Trigonal Ba2TiSbS6 from first principles

This crystal was built from Ba2TiNbS6 (P-3m1; itself made from BaTiS3 by substitution) by replacing Nb by Sb.

Method
LDA: plane-wave DFT (VASP), gave the structure
PET-OMAD-S: machine-learned potential, relaxed for itself

Computing times, on virtual CPUs of a shared server
Method | k-points | One run
LDA (VASP) | 6×6×6 | 2.3 min on 2 CPUs
r2SCAN+rVV10 (VASP) | 6×6×6 | 3.3 min on 6 CPUs
PET-OMAD-S | n/a | under 1 s on 1 CPU
One run is the wall time to compute the 10-atom cell from scratch, at fixed geometry with those k-points, plus any analysis of its bands, orbitals and charges, which differs between methods.

A machine-learned potential finds that this structure, once disturbed, distorts and gains at least 33 meV per atom. The density of states is a broadened average over interpolated bands, and can be 20% or more from the value at the Fermi level itself. The formation energy's elemental references include the S8 molecule.

Structure
The crystal is trigonal (P-3m1). Its primitive cell in fractional coordinates:
a, b, c = 6.645, 6.645, 6.069 Å; α, β, γ = 90°, 90°, 120°
S 0.8285 0.1715 0.7631
S 0.6571 0.8285 0.2369
S 0.1715 0.3429 0.2369
S 0.8285 0.6571 0.7631
S 0.1715 0.8285 0.2369
S 0.3429 0.1715 0.7631
Ti 0 0 0
Sb 0 0 0.5
Ba 0.3333 0.6667 0.7356
Ba 0.6667 0.3333 0.2644

Stability
At 0 K, local-orbital PBEsol in the program SIESTA finds it unstable, with imaginary vibration at the zone centre (down to 50i cm⁻¹).

Properties
Property | LDA | PET-OMAD-S
Formation energy (eV/atom) | −1.390 | −1.297
Volume per atom (Å³) | 23.21 | 23.94
Density of states at E_F (states/eV per atom) | 0.16 | n/a
Highest phonon at Γ (cm⁻¹) | n/a | 339

It has no band gap in LDA, and the states at the Fermi level are mainly S p, Ti d and Sb s.